Computed properties of Al6GaP3As4 (R3m)

This crystal was modelled from In6GaP3As4 (R3m; itself made from InAs by substitution) by replacing In by Al.

How was it computed?
We optimised the atoms and lattice with plane-wave r2SCAN in our DFT code, keeping the symmetry. For comparison we relaxed it with the hybrid HSE06 (our DFT code) and PBEsol (our DFT code).

Computing times, on virtual CPUs of a shared AMD EPYC server
Method | k-points | One run
r2SCAN (our DFT code) | 7×7×7 | 2.8 min on 2 CPUs
PBEsol (our DFT code) | 7×7×7 | 2.3 min on 1 CPU
SCAN+rVV10 (VASP) | 7×7×7 | not given
SCAN (VASP) | 7×7×7 | not given
HSE06 (our DFT code) | 4×4×4 | 2.8 min on 2 CPUs
PBE0 (VASP) | 4×4×4 | not given
One run is the wall time to compute the 14-atom cell from scratch, at fixed geometry with those k-points, plus any analysis of its bands, orbitals and charges, which differs between methods. Semilocal runs correct the energies, forces and stresses of HSE06 (our DFT code) and PBE0 (VASP) for a coarse k-mesh, and a single run's time leaves them out.

The formation energy's elemental references include orthorhombic P. The HSE06 k-mesh is coarse, which can put its gap about 0.1 eV off.

Where are the atoms?
The crystal is trigonal (R3m). Its primitive cell in extended XYZ format, in Å:
14
Lattice="3.9522 0 0 -1.9761 -3.4227 0 0 2.2818 -22.5926" pbc="T T T"
P 1.976 -1.141 -3.281
P 0 0 -9.709
P 1.976 -1.141 -12.84
Ga 1.976 -1.141 -0.913
As 0 0 -0.06
As 0 -2.282 -6.483
As 1.976 1.141 -16.049
As 0 0 -19.353
Al 0 -2.282 -4.026
Al 0 0 -7.335
Al 1.976 -1.141 -10.464
Al 1.976 1.141 -13.593
Al 0 0 -16.898
Al 1.976 -1.141 -20.199

What does the calculation predict?
Property | Method and value
Band gap (eV) | r2SCAN gives 1.54, HSE06 gives 1.84, PBEsol gives 1.10
Formation energy (eV/atom) | r2SCAN gives −0.648, HSE06 gives −0.641, PBEsol gives −0.471
Volume per atom (Å³) | r2SCAN gives 21.83, HSE06 gives 21.87, PBEsol gives 21.76
Harmonic-mean electron mass (m_e) | HSE06 gives 0.332

In r2SCAN the gap is indirect; the valence edge is mainly As p. PBE0 typically makes a semiconductor's gap 0.5 eV too wide. The hybrid PBE0 in the program VASP disagrees on the band gap, giving 2.58 eV.

What is known of its stability?
At 0 K, r2SCAN finds no imaginary vibration at the zone centre.